Crystal record: Ta4Cr3 (P6/mmm)

The starting structure is a calculated one from the Alexandria database (agm003257896).

We optimised the atoms and lattice with plane-wave r2SCAN in our DFT code, keeping the symmetry. For comparison we relaxed it with the hybrid HSE06 (our DFT code), PBEsol (our DFT code) and the machine-learned potential PET-OMat-S.

Computing times, on virtual CPUs of a shared AMD EPYC server
Method | k-points | One run
r2SCAN (our DFT code) | 8×8×7 | 30 s on 1 CPU
r2SCAN (VASP) | 8×8×7 | not given
PBEsol (our DFT code) | 8×8×7 | 14 s on 1 CPU
MS-B86bl (VASP) | 8×8×7 | not given
SCAN (VASP) | 8×8×7 | not given
HSE06 (our DFT code) | 7×7×6 | 48 s on 4 CPUs
HISS (our DFT code) | 7×7×6 | 48 s on 4 CPUs
PET-OMat-S | n/a | under 1 s on 1 CPU
One run is the wall time to compute the 7-atom cell from scratch, at fixed geometry with those k-points, plus any analysis of its bands, orbitals and charges, which differs between methods.

The properties listed below are for a state with no moment on Cr. HSE06 tends to make a metal's bands too wide and its moments too large, so a GGA is often nearer to measurement. The density of states is a broadened average over interpolated bands, and can be 20% or more from the value at the Fermi level itself.

Formation energy (eV/atom): r2SCAN gives 0.070, HSE06 gives 0.404, PBEsol gives −0.038, PET-OMat-S gives −0.046
Volume per atom (Å³): r2SCAN gives 15.34, HSE06 gives 15.24, PBEsol gives 15.07, PET-OMat-S gives 15.52
Bulk modulus (GPa): PET-OMat-S gives 223
Density of states within 0.4 eV of E_F (states/eV per atom): r2SCAN gives 0.76, HSE06 gives 0.54, PBEsol gives 0.85

It has no band gap in r2SCAN, and the states at the Fermi level are mainly Cr d and Ta d. It has none in HSE06 or HISS either.

At 0 K, PET-OMat-S finds no imaginary vibration in a supercell of 56 atoms. In r2SCAN it is unstable against its elements.

Hexagonal, P6/mmm (No. 191), with a = 4.867 Å, c = 5.235 Å
Cr 3g (0, 1/2, 1/2)
Ta 2c (1/3, 2/3, 0), 2e (0, 0, 0.248)